Relaxed structures from a DFT study of vanadium (V, which isn't a vacancy) on Si's site in Si3N4 (P31c)

They can include metastable forms and reference structures, such as a clean host or a free molecule. Learned potentials proposed many of the starting structures, and made any amorphous part.

A periodic cell (N96Si71V, atomic moments summing to 0.9 μB), relaxed in r2SCAN:
168
Lattice="0 13.4278 0 11.6288 6.7139 0 -3.8763 6.7139 -11.2395" pbc="T T T"
N -2.768 8.886 -11.054
N 1.249 11.312 -11.024
N 5.301 13.383 -11.042
N -2.436 13.485 -10.998
N 1.21 15.563 -11.026
N -2.624 18.018 -11.027
N 5.12 18.07 -11.021
N 1.426 20.119 -11.024
N 5.078 22.276 -11.026
N 2.718 9.336 -9.707
N -1.686 11.123 -9.713
N 2.85 13.118 -9.713
N -1.152 16.053 -9.715
N 2.194 17.826 -9.713
N -1.03 19.841 -9.713
N 6.732 19.844 -9.708
N 6.065 24.535 -9.714
Si 1.319 12.304 -9.6
Si 6.121 12.843 -9.609
Si -1.624 12.866 -9.597
N 0.007 13.43 -9.594
N 7.757 13.415 -9.605
Si 0.316 15.131 -9.601
Si 8.06 15.114 -9.575
N 6.582 15.986 -9.608
Si -2.556 19.013 -9.606
Si 5.195 19.027 -9.588
Si 2.25 19.563 -9.598
N 3.875 20.15 -9.581
Si 4.188 21.846 -9.597
N 0.004 8.951 -8.752
N 3.86 15.66 -8.731
N 7.755 22.38 -8.747
Si -0.22 7.263 -8.433
Si 1.574 9.604 -8.433
Si -1.342 9.989 -8.437
Si 3.652 13.969 -8.432
Si -2.301 16.317 -8.442
Si 5.421 16.308 -8.392
Si 2.517 16.702 -8.429
Si 7.536 20.695 -8.428
Si 6.403 23.414 -8.434
N -2.607 8.817 -8.22
N 1.205 11.29 -8.216
N -2.454 13.447 -8.211
N 5.298 13.444 -8.218
N 1.239 15.544 -8.212
N -2.664 18.004 -8.219
N 5.082 18.005 -8.206
N 1.421 20.16 -8.213
N 5.125 22.256 -8.214
N -1.024 7.015 -6.9
N 2.184 9.025 -6.901
N -1.163 10.805 -6.906
N 6.592 10.806 -6.902
N 2.844 13.723 -6.9
N -1.688 15.738 -6.913
N 6.027 15.73 -6.861
N 2.711 17.524 -6.898
N 6.722 20.443 -6.905
Si 2.244 7.291 -6.788
Si 0.31 11.724 -6.791
Si 8.064 11.726 -6.798
N -0.002 13.425 -6.787
N 7.75 13.427 -6.796
Si -1.631 14.005 -6.791
Si 6.116 13.999 -6.786
Si 1.316 14.546 -6.793
Si 9.073 14.541 -6.792
Si 4.184 18.44 -6.785
N 3.874 20.141 -6.781
Si 5.192 21.262 -6.791
N 3.875 11.184 -5.938
N 0.002 17.901 -5.941
N 7.743 17.889 -5.935
Si -0.221 6.159 -5.622
Si 2.524 10.152 -5.626
Si 5.447 10.533 -5.625
Si 3.651 12.87 -5.621
Si -1.352 16.869 -5.643
Si 6.389 16.86 -5.609
Si 1.57 17.247 -5.621
Si 9.32 17.238 -5.632
Si 7.524 19.579 -5.631
N 1.421 6.69 -5.402
N 5.083 8.846 -5.406
N 1.244 11.311 -5.408
N 8.999 11.314 -5.417
N 5.295 13.391 -5.403
N 1.208 15.559 -5.409
N 8.955 15.553 -5.411
N 5.11 18.019 -5.4
N 9.169 20.105 -5.417
N -1.026 6.4 -4.087
N 2.717 9.327 -4.098
N 6.06 11.105 -4.09
N 2.844 13.118 -4.087
N -1.173 16.033 -4.129
N 6.594 16.042 -4.081
N 2.182 17.825 -4.086
N 9.953 17.804 -4.11
N 6.709 19.824 -4.107
Si 2.243 6.132 -3.977
N 3.872 6.709 -3.975
Si 4.188 8.409 -3.983
Si 1.311 12.303 -3.983
Si 9.07 12.295 -3.985
Si 6.119 12.838 -3.979
N -0.013 13.419 -3.98
N 7.751 13.418 -3.981
Si 0.3 15.123 -3.993
Si 8.063 15.12 -3.984
Si 5.184 19.013 -3.983
Si 9.99 19.534 -4
N 7.728 8.921 -3.172
N 0.005 8.947 -3.136
N 3.877 15.661 -3.131
Si 9.296 9.572 -2.865
Si 7.519 7.235 -2.828
Si -0.218 7.264 -2.815
Si 1.576 9.6 -2.823
Si 6.399 9.971 -2.821
Si 3.65 13.977 -2.811
Si 5.449 16.312 -2.809
Si 2.524 16.689 -2.819
Si 10.28 16.691 -2.823
N 1.426 6.735 -2.588
N 5.112 8.824 -2.594
N 1.211 11.285 -2.602
N 8.959 11.268 -2.607
N 5.292 13.442 -2.594
N 1.238 15.534 -2.608
N 8.996 15.54 -2.603
N 5.09 18.001 -2.597
N 9.135 20.067 -2.617
N 9.915 8.91 -1.409
N 2.744 4.07 -1.282
N 6.722 7.013 -1.285
N 2.2 9.036 -1.292
N 6.603 10.791 -1.285
N 2.841 13.75 -1.27
N 10.601 13.763 -1.28
N 6.059 15.737 -1.277
N 10.473 17.506 -1.286
Si 4.202 5.009 -1.174
N 3.88 6.708 -1.166
Si 9.985 7.218 -1.222
Si 2.258 7.306 -1.171
Si 5.194 7.833 -1.172
Si 0.321 11.704 -1.174
Si 8.072 11.72 -1.182
N 0.001 13.397 -1.179
N 7.751 13.427 -1.184
Si 6.122 14.002 -1.174
Si 1.291 14.546 -1.183
Si 9.06 14.556 -1.176
N 0.099 4.598 -0.391
N 3.884 11.195 -0.319
N 7.75 17.895 -0.319
Si 1.597 3.845 -0.011
Si 7.53 6.155 -0.008
V 10.377 10.114 -0.044
Si 2.536 10.155 -0.01
Si 5.455 10.536 -0.007
Si 3.657 12.881 -0.003
Si 11.429 12.953 0.001
Si 6.401 16.863 -0.002
Si 9.324 17.248 -0.008

A periodic cell (N96Si71V, charge -4, atomic moments summing to 2.4 μB), relaxed in r2SCAN:
168
Lattice="0 13.4278 0 11.6288 6.7139 0 -3.8763 6.7139 -11.2395" pbc="T T T"
Si 1.616 17.245 -11.233
Si 2.513 23.569 -11.234
Si 5.455 24.031 -11.199
N 5.294 13.271 -11.13
N -2.659 8.829 -11.016
N 1.237 11.306 -11.011
N -2.461 13.483 -10.994
N 1.22 15.555 -11.027
N -2.577 17.951 -11.046
N 5.07 18.178 -11.043
N 1.446 20.109 -11.027
N 5.074 22.312 -11.02
V 6.437 16.657 -10.852
N 2.709 9.333 -9.701
N -1.667 11.122 -9.719
N 2.847 13.128 -9.713
N -1.132 16.034 -9.709
N 2.177 17.826 -9.686
N -0.946 19.755 -9.701
N 6.724 19.863 -9.697
N 6.082 24.612 -9.705
Si 1.325 12.312 -9.598
Si -1.639 12.856 -9.613
Si 6.182 13.17 -9.606
N 7.936 13.279 -9.615
N 0.005 13.429 -9.586
N 6.386 15.011 -9.556
Si 8.082 15.008 -9.583
Si 0.345 15.125 -9.587
Si -2.462 18.905 -9.601
Si 5.222 18.945 -9.578
Si 2.288 19.564 -9.59
N 3.888 20.169 -9.56
Si 4.199 21.841 -9.597
N -0.003 8.941 -8.747
N 3.909 15.668 -8.707
N 7.749 22.388 -8.736
Si 5.617 16.397 -8.629
Si -1.366 9.982 -8.456
Si 6.392 23.466 -8.47
Si -0.21 7.246 -8.432
Si 1.563 9.602 -8.436
Si 3.677 13.988 -8.414
Si -2.296 16.277 -8.431
Si 2.593 16.702 -8.406
Si 7.52 20.698 -8.444
N -2.611 8.81 -8.217
N 1.204 11.289 -8.213
N -2.454 13.457 -8.216
N 1.261 15.55 -8.202
N -2.598 17.954 -8.184
N 1.435 20.17 -8.203
N 5.119 22.285 -8.207
N 5.215 13.279 -8.115
N 4.93 18.074 -8.142
N -1.031 7.01 -6.899
N 2.162 9.042 -6.892
N -1.169 10.799 -6.91
N 6.608 10.795 -6.897
N 2.82 13.723 -6.887
N -1.681 15.718 -6.895
N 6.057 15.765 -6.915
N 2.667 17.529 -6.851
N 6.721 20.462 -6.895
Si 2.234 7.309 -6.772
Si 0.304 11.72 -6.794
Si 8.066 11.73 -6.818
N -0.006 13.42 -6.783
N 7.732 13.426 -6.809
Si -1.637 13.99 -6.792
Si 6.086 14.04 -6.825
Si 9.052 14.539 -6.805
Si 1.31 14.553 -6.786
Si 5.187 21.278 -6.796
Si 4.129 18.464 -6.746
N 3.851 20.186 -6.709
N 3.877 11.19 -5.922
N -0.02 17.903 -5.925
N 7.73 17.897 -5.918
Si -0.238 6.159 -5.613
Si 2.524 10.163 -5.623
Si 5.459 10.543 -5.629
Si 3.659 12.885 -5.63
Si -1.372 16.867 -5.629
Si 6.356 16.857 -5.649
Si 1.539 17.236 -5.599
Si 9.305 17.235 -5.638
Si 7.509 19.584 -5.629
N 1.403 6.696 -5.39
N 5.087 8.858 -5.399
N 1.237 11.311 -5.404
N 8.99 11.325 -5.422
N 5.289 13.431 -5.392
N 1.181 15.55 -5.389
N 8.956 15.55 -5.412
N 5.088 18.027 -5.375
N 9.164 20.093 -5.42
N -1.182 2.621 -4.116
N -1.042 6.409 -4.083
N 2.714 9.327 -4.101
N 6.057 11.117 -4.091
N 2.839 13.114 -4.089
N 6.58 16.055 -4.087
N 2.156 17.82 -4.066
N 9.961 17.793 -4.12
N 6.697 19.841 -4.102
Si 2.228 6.129 -3.965
N 3.859 6.711 -3.951
Si 4.191 8.412 -3.981
Si 1.305 12.302 -3.976
Si 9.051 12.295 -3.983
Si 6.112 12.856 -3.987
N -0.023 13.413 -3.981
N 7.742 13.432 -3.998
Si 0.273 15.123 -3.964
Si 8.053 15.133 -3.987
Si 5.179 19.016 -3.968
Si 9.979 19.524 -3.999
N 7.74 8.933 -3.166
N 0.002 8.941 -3.135
N 3.863 15.663 -3.132
Si 7.53 7.249 -2.823
Si -0.238 7.257 -2.791
Si 1.572 9.589 -2.821
Si 9.328 9.584 -2.784
Si 6.417 9.982 -2.815
Si 3.641 13.975 -2.809
Si 5.435 16.318 -2.813
Si 2.506 16.689 -2.788
Si 10.277 16.691 -2.812
N 1.413 6.737 -2.587
N 5.116 8.827 -2.595
N 1.21 11.274 -2.6
N 8.924 11.279 -2.628
N 5.285 13.447 -2.597
N 1.247 15.506 -2.599
N 8.989 15.549 -2.606
N 5.077 18.005 -2.583
N 9.123 20.041 -2.634
N 9.943 8.899 -1.404
N 2.73 4.056 -1.26
N 6.71 6.999 -1.294
N 2.223 9.009 -1.31
N 6.599 10.809 -1.294
N 2.849 13.713 -1.273
N 10.597 13.781 -1.266
N 6.024 15.74 -1.274
N 10.476 17.5 -1.281
Si 4.175 4.992 -1.154
N 3.872 6.7 -1.158
Si 2.238 7.279 -1.155
Si 9.976 7.251 -1.235
Si 5.193 7.824 -1.174
Si 0.323 11.694 -1.151
Si 8.095 11.744 -1.163
N 0.002 13.378 -1.181
N 7.738 13.465 -1.224
Si 6.123 14.008 -1.179
Si 1.29 14.529 -1.155
Si 9.06 14.572 -1.156
N 0.07 4.562 -0.433
N 3.914 11.165 -0.339
N 7.722 17.876 -0.328
Si 1.499 3.833 0
Si 7.529 6.135 -0.012
Si 2.578 10.113 -0.025
Si 11.386 12.846 0
Si 3.691 12.852 -0.012

A periodic cell (N96Si71V, charge -2, atomic moments summing to 2.5 μB), relaxed in r2SCAN:
168
Lattice="0 13.4278 0 11.6288 6.7139 0 -3.8763 6.7139 -11.2395" pbc="T T T"
Si 7.542 19.609 -11.231
N 5.305 13.384 -11.053
N -2.715 8.861 -11.03
N 1.25 11.322 -11.02
N -2.447 13.518 -10.98
N 1.206 15.564 -11.028
N -2.617 17.999 -11.028
N 5.021 18.148 -11.002
N 1.422 20.122 -11.026
N 5.066 22.279 -11.026
N 2.718 9.354 -9.703
N -1.666 11.121 -9.718
N 2.852 13.128 -9.713
N -1.147 16.057 -9.717
N 2.162 17.829 -9.702
N -1.023 19.826 -9.713
N 6.721 19.862 -9.699
N 6.064 24.544 -9.718
Si 1.32 12.313 -9.598
Si -1.634 12.859 -9.607
Si 6.127 12.866 -9.614
N 0.005 13.433 -9.587
N 7.766 13.408 -9.61
Si 0.318 15.132 -9.599
Si 8.038 15.133 -9.572
Si -2.558 19.012 -9.616
Si 5.189 19.023 -9.612
Si 2.25 19.567 -9.598
N 3.858 20.173 -9.55
Si 4.182 21.849 -9.593
N 6.62 15.972 -9.478
N 0.013 8.95 -8.752
N 3.869 15.673 -8.713
N 7.748 22.383 -8.747
Si -1.343 9.985 -8.453
Si -2.309 16.317 -8.457
Si -0.228 7.265 -8.433
Si 1.573 9.61 -8.434
Si 3.66 13.985 -8.431
Si 5.455 16.333 -8.383
Si 2.525 16.707 -8.427
Si 7.53 20.691 -8.437
Si 6.398 23.42 -8.44
N -2.575 8.795 -8.22
N 1.21 11.297 -8.212
N -2.456 13.446 -8.21
N 5.287 13.423 -8.209
N 1.241 15.544 -8.21
N -2.669 18.003 -8.227
N 5.073 18.026 -8.192
N 1.413 20.159 -8.209
N 5.116 22.271 -8.209
N -1.026 7.014 -6.894
N 2.18 9.028 -6.901
N -1.164 10.801 -6.912
N 6.589 10.81 -6.906
N 2.84 13.723 -6.9
N -1.689 15.741 -6.935
N 2.706 17.53 -6.892
N 6.722 20.453 -6.9
Si 2.239 7.291 -6.789
Si 0.304 11.725 -6.793
Si 8.058 11.736 -6.81
N -0.006 13.427 -6.783
N 7.739 13.434 -6.802
Si -1.637 14.007 -6.794
Si 6.103 14.009 -6.787
Si 1.314 14.55 -6.788
Si 9.07 14.542 -6.798
N 5.979 15.73 -6.81
Si 4.182 18.445 -6.785
N 3.869 20.149 -6.766
Si 5.19 21.265 -6.794
N 0.009 17.913 -5.969
N 3.868 11.183 -5.937
N 7.735 17.886 -5.926
Si -1.348 16.887 -5.683
Si -0.221 6.162 -5.62
Si 2.518 10.153 -5.627
Si 5.445 10.537 -5.627
Si 3.645 12.87 -5.622
Si 6.373 16.859 -5.591
Si 1.566 17.244 -5.62
Si 9.315 17.229 -5.642
Si 7.515 19.579 -5.631
N 1.418 6.697 -5.396
N 5.08 8.849 -5.408
N 1.239 11.313 -5.409
N 9.003 11.33 -5.438
N 5.291 13.379 -5.402
N 8.947 15.548 -5.41
N 1.205 15.557 -5.403
N 5.098 18.024 -5.389
N 9.163 20.102 -5.418
N -1.177 16.056 -4.192
N -1.028 6.393 -4.085
N 2.714 9.324 -4.104
N 6.056 11.102 -4.093
N 2.832 13.118 -4.091
N 6.593 16.05 -4.06
N 2.17 17.823 -4.083
N 9.972 17.782 -4.128
N 6.692 19.828 -4.112
Si 2.234 6.13 -3.969
N 3.862 6.71 -3.97
Si 4.186 8.407 -3.985
Si 1.297 12.305 -3.981
Si 9.061 12.289 -3.986
Si 6.114 12.836 -3.976
N -0.033 13.418 -3.978
N 7.744 13.419 -3.995
Si 0.272 15.131 -3.981
Si 8.058 15.12 -3.98
Si 5.175 19.016 -3.978
Si 9.973 19.511 -4
N 7.721 8.903 -3.196
N 0.005 8.932 -3.14
N 3.872 15.664 -3.14
Si 9.301 9.558 -2.905
Si -0.227 7.249 -2.796
Si 7.524 7.216 -2.827
Si 1.574 9.587 -2.827
Si 6.406 9.962 -2.825
Si 3.636 13.982 -2.812
Si 5.437 16.319 -2.8
Si 2.514 16.689 -2.806
Si 10.282 16.677 -2.827
N 1.424 6.738 -2.584
N 5.106 8.82 -2.598
N 1.21 11.27 -2.61
N 8.924 11.255 -2.629
N 5.28 13.447 -2.599
N 1.244 15.52 -2.613
N 8.995 15.536 -2.604
N 5.086 18.008 -2.59
N 9.087 19.943 -2.611
N 10.022 8.789 -1.63
N 2.75 4.054 -1.274
N 6.714 7.013 -1.286
Si 9.994 7.187 -1.266
N 2.207 9.033 -1.3
N 6.586 10.79 -1.301
N 2.834 13.742 -1.276
N 10.599 13.772 -1.269
N 6.038 15.745 -1.267
N 10.478 17.486 -1.286
Si 4.186 5.004 -1.166
N 3.873 6.707 -1.162
Si 2.244 7.3 -1.154
Si 5.188 7.832 -1.173
Si 0.328 11.684 -1.174
Si 8.071 11.719 -1.16
N 0.012 13.358 -1.179
N 7.731 13.443 -1.217
Si 6.115 14.007 -1.178
Si 1.273 14.546 -1.166
Si 9.056 14.544 -1.17
N 0.119 4.612 -0.404
N 3.885 11.194 -0.327
N 7.748 17.9 -0.319
V 10.283 9.993 -0.119
Si 1.542 3.848 -0.015
Si 7.536 6.163 -0.01
Si 2.546 10.149 -0.016
Si 5.46 10.539 -0.011
Si 3.655 12.881 -0.009
Si 6.398 16.872 0.001
Si 9.322 17.248 -0.008

A periodic cell (N48Si35V, charge +1), relaxed in HSE06:
84
Lattice="3.8763 -6.7139 5.6197 -7.7525 0 5.6197 -3.8763 -6.7139 -5.6197" pbc="T T T"
N -3.877 -6.724 -3.973
N -2.658 -8.859 -2.596
N -6.328 -6.677 -2.592
N -2.618 -4.599 -2.597
N -1.679 -11.163 -1.335
N -5.029 -9.339 -1.278
N -8.787 -6.395 -1.266
N -1.033 -6.401 -1.279
N -5.573 -4.402 -1.25
N -1.163 -2.616 -1.274
Si -3.579 -8.411 -1.202
N -3.872 -6.713 -1.166
Si -5.51 -6.136 -1.157
Si -2.56 -5.582 -1.164
V -1.319 -10.017 0
Si -6.179 -9.598 0.001
Si -7.977 -7.261 0.004
Si -0.212 -7.196 0.007
Si -5.223 -3.27 0.017
Si -2.307 -2.887 0.004
N -2.623 -8.832 0.217
N -6.33 -6.743 0.221
N -2.674 -4.575 0.218
N -5.549 -9.028 1.53
N -8.787 -7.007 1.533
N -1.034 -7.018 1.531
N -5.035 -4.095 1.539
N -1.685 -2.317 1.537
N -1.163 -10.835 1.591
Si -10.306 -7.84 1.634
Si -5.509 -7.293 1.646
N -3.877 -6.712 1.65
Si -3.564 -5.007 1.645
Si -1.636 -0.585 1.646
Si 0.333 -11.752 1.659
Si -2.561 -7.818 1.676
N -3.884 -11.191 2.506
N -7.75 -4.473 2.499
N -0.003 -4.487 2.499
Si -4.104 -12.878 2.818
Si -5.232 -10.155 2.807
Si -7.973 -6.156 2.808
Si -0.228 -6.171 2.822
Si -6.178 -3.824 2.809
Si 1.562 -3.831 2.761
Si -9.091 -3.434 2.815
Si -1.354 -3.448 2.808
Si -2.336 -10.546 2.864
N -6.515 -11.309 3.023
N -2.67 -8.854 3.034
N -6.333 -6.693 3.032
N 1.403 -6.731 3.022
N -2.625 -4.608 3.027
N -6.55 -2.14 3.026
N -5.03 -9.338 4.342
N -1.033 -6.414 4.347
N -5.556 -4.395 4.334
Si -6.45 -12.309 4.437
Si 2.24 -6.202 4.434
Si -5.501 -6.123 4.447
Si -3.56 -8.41 4.464
N -3.877 -6.714 4.458
Si -2.56 -5.59 4.455
Si -7.433 -1.715 4.454
N -0.001 -8.952 5.317
N -7.715 -8.89 5.297
N -3.871 -2.23 5.311
Si -6.153 -9.598 5.621
Si -0.231 -7.27 5.628
Si -5.215 -3.271 5.606
N -6.637 -11.263 5.808
N -2.624 -8.821 5.841
N -6.324 -6.702 5.846
N 1.419 -6.741 5.837
N -2.669 -4.571 5.835
N -6.498 -2.118 5.836
N -5.562 -9.03 7.147
N -5.033 -4.096 7.134
N -1.03 -7.015 7.16
Si -2.559 -7.835 7.268
Si -5.503 -7.292 7.257
N -3.877 -6.714 7.27
Si -3.563 -5.014 7.253
N -3.876 -6.728 10.074

A periodic cell (N48Si35V, net moment 1 μB), relaxed in HSE06:
84
Lattice="3.8763 -6.7139 5.6197 -7.7525 0 5.6197 -3.8763 -6.7139 -5.6197" pbc="T T T"
N -3.876 -6.725 -3.97
N -2.673 -8.868 -2.598
N -6.34 -6.686 -2.583
N -2.61 -4.601 -2.595
N -1.714 -11.218 -1.385
N -5.03 -9.337 -1.274
N -8.798 -6.389 -1.258
N -1.031 -6.378 -1.272
N -1.162 -2.623 -1.27
Si -3.558 -8.415 -1.173
N -3.88 -6.706 -1.172
Si -5.513 -6.134 -1.156
Si -2.567 -5.58 -1.161
N -5.597 -4.401 -1.234
V -1.247 -10.027 -0.027
Si -6.178 -9.593 0.003
Si -7.983 -7.259 0.009
Si -0.212 -7.192 0.011
Si -5.231 -3.27 0.019
Si -2.311 -2.882 0.009
N -2.624 -8.789 0.219
N -6.335 -6.741 0.227
N -2.682 -4.569 0.221
N -5.563 -9.023 1.539
N -8.789 -7.01 1.54
N -1.042 -7.008 1.532
N -5.035 -4.088 1.544
N -1.691 -2.314 1.541
N -1.172 -10.863 1.635
Si -10.312 -7.844 1.644
Si -1.637 -0.579 1.649
Si 0.305 -11.739 1.673
Si -2.566 -7.831 1.651
Si -5.51 -7.288 1.653
N -3.884 -6.705 1.662
Si -3.567 -5.007 1.651
N -3.892 -11.191 2.512
N -7.749 -4.471 2.496
N -0.021 -4.493 2.47
Si -4.11 -12.873 2.825
Si -5.232 -10.153 2.813
Si -7.978 -6.152 2.815
Si -0.235 -6.174 2.817
Si -6.18 -3.821 2.81
Si 1.547 -3.848 2.774
Si -9.093 -3.434 2.813
Si -1.35 -3.444 2.812
Si -2.332 -10.546 2.854
N -6.516 -11.309 3.026
N -2.671 -8.849 3.036
N 1.381 -6.771 3.023
N -6.335 -6.683 3.038
N -2.633 -4.597 3.034
N -6.553 -2.138 3.028
N -5.017 -9.342 4.347
N -5.556 -4.388 4.334
Si -6.468 -12.304 4.446
N -1.036 -6.407 4.353
Si 2.227 -6.198 4.421
Si -3.556 -8.407 4.459
N -3.878 -6.708 4.465
Si -5.503 -6.118 4.456
Si -2.562 -5.584 4.459
Si -7.437 -1.713 4.457
N -0.008 -8.952 5.319
N -7.663 -8.836 5.256
N -3.873 -2.226 5.309
Si -6.158 -9.582 5.618
Si -0.232 -7.267 5.631
Si -5.217 -3.267 5.61
N -6.658 -11.249 5.81
N -2.626 -8.813 5.846
N 1.418 -6.756 5.837
N -2.675 -4.566 5.839
N -6.497 -2.114 5.835
N -6.323 -6.668 5.861
N -5.544 -9.029 7.144
N -5.042 -4.092 7.13
N -1.034 -7.014 7.165
Si -2.566 -7.827 7.271
Si -5.511 -7.29 7.258
N -3.883 -6.706 7.277
Si -3.574 -5.004 7.26
N -3.883 -6.736 10.075

A periodic cell (N48Si35V, charge -1, net moment 2 μB), relaxed in HSE06:
84
Lattice="3.8763 -6.7139 5.6197 -7.7525 0 5.6197 -3.8763 -6.7139 -5.6197" pbc="T T T"
N -3.866 -6.735 -3.978
N -2.686 -8.88 -2.605
N -6.345 -6.696 -2.577
N -2.582 -4.616 -2.598
N -1.7 -11.262 -1.456
N -5.031 -9.336 -1.285
N -8.8 -6.384 -1.254
N -1.022 -6.371 -1.265
N -1.155 -2.633 -1.272
Si -3.543 -8.418 -1.15
N -3.884 -6.698 -1.189
Si -5.511 -6.127 -1.156
Si -2.56 -5.587 -1.161
N -5.629 -4.397 -1.205
V -1.191 -10.099 -0.039
Si -6.171 -9.591 -0.004
Si -7.98 -7.257 0.009
Si -0.208 -7.218 0.01
Si -5.234 -3.267 0.025
Si -2.31 -2.883 0.007
N -2.66 -8.781 0.22
N -6.333 -6.745 0.228
N -2.683 -4.568 0.22
N -5.577 -9.025 1.543
N -8.782 -7.018 1.544
N -1.047 -7.009 1.529
N -5.024 -4.077 1.549
N -1.69 -2.309 1.536
Si -10.31 -7.855 1.648
Si -2.572 -7.846 1.613
Si -1.632 -0.57 1.648
Si 0.29 -11.741 1.691
N -1.154 -10.888 1.71
Si -5.505 -7.288 1.655
N -3.887 -6.698 1.67
Si -3.563 -5.01 1.652
N -3.88 -11.187 2.511
N -7.737 -4.475 2.487
N -0.026 -4.5 2.451
Si -4.106 -12.864 2.827
Si -5.221 -10.154 2.814
Si -7.976 -6.155 2.823
Si -0.232 -6.185 2.807
Si 1.548 -3.86 2.763
Si -6.174 -3.822 2.806
Si -9.083 -3.441 2.805
Si -1.344 -3.445 2.806
Si -2.313 -10.534 2.859
N -6.506 -11.312 3.021
N -2.664 -8.836 3.033
N 1.364 -6.827 3.022
N -6.33 -6.682 3.04
N -2.63 -4.596 3.035
N -6.548 -2.138 3.026
N -4.993 -9.36 4.349
N -5.55 -4.388 4.326
Si -6.48 -12.302 4.447
N -1.033 -6.402 4.352
Si 2.223 -6.205 4.395
Si -3.548 -8.408 4.451
N -3.876 -6.708 4.469
Si -5.503 -6.119 4.464
Si -2.561 -5.583 4.459
Si -7.433 -1.718 4.457
N -7.623 -8.816 5.23
N -0.008 -8.951 5.319
N -3.867 -2.222 5.297
Si -6.166 -9.571 5.606
Si -0.227 -7.264 5.629
Si -5.208 -3.264 5.596
N -6.683 -11.247 5.808
N -2.62 -8.8 5.848
N 1.423 -6.757 5.83
N -2.674 -4.563 5.84
N -6.488 -2.115 5.83
N -6.32 -6.64 5.876
N -5.52 -9.039 7.134
N -5.039 -4.079 7.11
N -1.032 -7.007 7.165
Si -2.566 -7.82 7.273
Si -5.514 -7.3 7.253
N -3.885 -6.703 7.281
Si -3.58 -4.998 7.263
N -3.883 -6.749 10.071

A periodic cell (N48Si35V, charge -2, net moment 3 μB), relaxed in HSE06:
84
Lattice="3.8763 -6.7139 5.6197 -7.7525 0 5.6197 -3.8763 -6.7139 -5.6197" pbc="T T T"
N -3.856 -6.753 -3.989
N -2.701 -8.884 -2.617
N -6.364 -6.726 -2.563
N -2.579 -4.616 -2.606
N -5.03 -9.337 -1.285
N -1.019 -6.345 -1.264
N -1.154 -2.64 -1.275
Si -3.535 -8.414 -1.151
N -3.893 -6.686 -1.205
N -8.811 -6.389 -1.249
Si -5.519 -6.123 -1.161
Si -2.565 -5.581 -1.167
N -5.669 -4.397 -1.179
V -1.125 -10.09 -0.045
Si -6.165 -9.59 -0.002
Si -7.977 -7.257 0.009
Si -0.197 -7.208 0.002
Si -5.244 -3.269 0.03
Si -2.311 -2.881 0.007
N -2.666 -8.733 0.21
N -6.331 -6.746 0.232
N -2.69 -4.565 0.22
N -5.581 -9.023 1.548
N -8.776 -7.024 1.546
N -1.04 -6.998 1.53
N -1.691 -2.309 1.536
Si -10.307 -7.864 1.644
Si -2.562 -7.845 1.601
N -5.019 -4.069 1.557
Si 0.273 -11.749 1.689
Si -5.502 -7.285 1.66
N -3.887 -6.692 1.681
Si -3.561 -5.009 1.657
Si -1.629 -0.564 1.654
N -1.189 -11.004 1.77
N -0.028 -4.505 2.436
N -3.892 -11.196 2.516
N -7.733 -4.473 2.48
Si -4.113 -12.869 2.834
Si -5.221 -10.158 2.817
Si -7.975 -6.153 2.826
Si -0.221 -6.189 2.807
Si 1.549 -3.865 2.778
Si -6.173 -3.821 2.807
Si -9.086 -3.442 2.794
Si -1.333 -3.445 2.804
Si -2.317 -10.546 2.857
N -6.511 -11.311 3.025
N -2.658 -8.837 3.028
N 1.35 -6.88 3.034
N -6.323 -6.666 3.043
N -2.627 -4.591 3.039
N -6.551 -2.139 3.023
N 2.138 -4.596 4.139
N -4.967 -9.373 4.347
N -5.543 -4.382 4.322
Si -3.54 -8.409 4.443
N -1.032 -6.402 4.355
Si 2.209 -6.212 4.399
Si -6.494 -12.296 4.457
N -3.872 -6.707 4.473
Si -5.5 -6.114 4.476
Si -2.558 -5.58 4.461
Si -7.435 -1.718 4.455
N -7.544 -8.733 5.129
N -0.015 -8.958 5.321
N -3.862 -2.221 5.292
Si -6.17 -9.553 5.587
Si -0.231 -7.27 5.632
Si -5.201 -3.263 5.595
N -6.671 -11.237 5.814
N 1.417 -6.783 5.835
N -2.675 -4.562 5.844
N -6.48 -2.118 5.82
N -2.62 -8.792 5.85
N -6.315 -6.583 5.903
N -5.509 -9.036 7.122
N -5.037 -4.063 7.11
N -1.038 -7.011 7.168
Si -2.574 -7.814 7.274
Si -5.523 -7.297 7.256
N -3.89 -6.696 7.288
Si -3.589 -4.991 7.271
N -3.887 -6.756 10.073
